Relaxed structures: Zr3HfO8

One point defect at a time was put into Zr3HfO8: O vacancy (site 3 of 6); Zr vacancy (site 1 of 2); Hf-on-Zr antisite (site 2 of 2). The perfect cell has 24 atoms. Its lattice was held, and the atoms relaxed.

A neutral O vacancy (site 3 of 6) in Zr3HfO8 (Amm2), 24-atom cell, relaxed in PBEsol (Quantum ESPRESSO):
23
Lattice="0 -7.1585 0 7.1602 0 0 -3.5801 3.5792 5.1691" pbc="T T T"
Hf 3.601 0 0.005
Hf 7.14 0 0.005
O -0.08 -5.351 1.043
O 3.66 -5.351 1.043
O -0.08 -1.807 1.043
O 3.66 -1.807 1.043
O 1.79 -3.579 1.535
O 1.79 0 1.538
O 5.37 0 1.53
Zr 5.37 -5.322 2.556
Zr 1.79 -1.806 2.61
Zr 5.37 -1.836 2.556
Zr 1.79 1.806 2.61
O 0.01 -1.817 3.63
O 3.57 -1.817 3.63
O 0.01 1.817 3.63
O 3.57 1.817 3.63
O -1.79 -3.579 4.114
O 1.79 -3.579 4.122
O -1.79 0 4.119
O 1.79 0 4.189
Zr -3.556 0 5.156
Zr -0.024 0 5.156

A neutral Hf-on-Zr antisite (site 2 of 2) in Zr3HfO8 (Amm2), 24-atom cell, relaxed in PBEsol (Quantum ESPRESSO):
{"group": "Imm2", "cell": {"a": 7.158, "b": 7.16, "c": 10.338}, "sites": [["Hf", "2a", 0, 0, 0.5005], ["Hf", "2a", 0, 0, 0.9994], ["Hf", "2b", 0, 0.5, 0], ["O", "4c", 0.2488, 0, 0.8512], ["O", "4c", 0.2492, 0, 0.1007], ["O", "4c", 0.2494, 0.5, 0.8515], ["O", "4c", 0.2499, 0.5, 0.1001], ["O", "4d", 0, 0.2488, 0.6488], ["O", "4d", 0, 0.2492, 0.3994], ["O", "4d", 0, 0.2501, 0.8999], ["O", "4d", 0, 0.2507, 0.1485], ["Zr", "2b", 0, 0.5, 0.5], ["Zr", "8e", 0.25, 0.25, 0.25]]}
